Relaxed structures: SiGe

Films of SiGe with (100) faces were cut to different thicknesses. Hydrogen caps every broken bond. Indices refer to the conventional cell of the ordered crystal (Pmna). On the cubic axes of the simpler crystal in which Si and Ge aren't told apart, (100) is of the type {110}. The in-plane lattice was held at the bulk's, and all atoms relaxed.

The (100) surface of SiGe (Pmna), 4.0 Å film, hydrogen-capped, relaxed in PBE (GPAW):
16
Lattice="7.9484 0 0 0 5.5973 0 0 0 17.4963" pbc="T T F"
H 1.062 1.568 6.493
H 6.887 4.029 6.493
H 4.898 1.568 6.573
H 3.051 4.029 6.573
Ge 1.035 0.661 7.769
Si 4.925 0.698 7.801
Si 3.024 4.899 7.801
Ge 6.913 4.936 7.769
Ge 1.035 2.137 9.727
Si 4.925 2.1 9.695
Si 3.024 3.497 9.695
Ge 6.913 3.46 9.727
H 4.898 1.231 10.924
H 3.051 4.367 10.924
H 1.062 1.23 11.004
H 6.887 4.367 11.004

The (100) surface of SiGe (Pmna), 6.0 Å film, hydrogen-capped, relaxed in PBE (GPAW):
20
Lattice="7.9484 0 0 0 5.5973 0 0 0 19.4817" pbc="T T F"
H 1.083 1.553 6.473
H 6.866 4.045 6.473
H 4.877 1.587 6.596
H 3.071 4.011 6.596
Ge 1.042 0.655 7.758
Si 4.917 0.709 7.82
Si 3.031 4.888 7.82
Ge 6.906 4.942 7.758
Ge 1.035 2.12 9.741
Si 4.925 2.085 9.741
Si 3.024 3.512 9.741
Ge 6.914 3.477 9.741
Ge 1.042 0.655 11.724
Si 4.917 0.709 11.662
Si 3.031 4.888 11.662
Ge 6.906 4.942 11.724
H 4.877 1.587 12.886
H 3.071 4.011 12.886
H 1.083 1.553 13.009
H 6.866 4.045 13.009

The (100) surface of SiGe (Pmna), 7.9 Å film, hydrogen-capped, relaxed in PBE (GPAW):
24
Lattice="7.9484 0 0 0 5.5973 0 0 0 21.467" pbc="T T F"
H 1.096 1.535 6.455
H 6.853 4.062 6.455
H 4.865 1.6 6.616
H 3.083 3.997 6.616
Ge 1.047 0.65 7.749
Ge 6.902 4.947 7.749
Si 4.913 0.713 7.833
Si 3.035 4.884 7.833
Ge 1.037 2.122 9.73
Ge 6.911 3.476 9.73
Si 4.922 2.08 9.762
Si 3.026 3.517 9.762
Ge 1.037 0.677 11.737
Si 4.922 0.718 11.705
Si 3.026 4.879 11.705
Ge 6.911 4.92 11.737
Si 4.913 2.086 13.634
Si 3.035 3.512 13.634
Ge 1.047 2.149 13.718
Ge 6.902 3.449 13.718
H 4.865 1.198 14.851
H 3.083 4.399 14.851
H 1.096 1.263 15.012
H 6.853 4.334 15.012
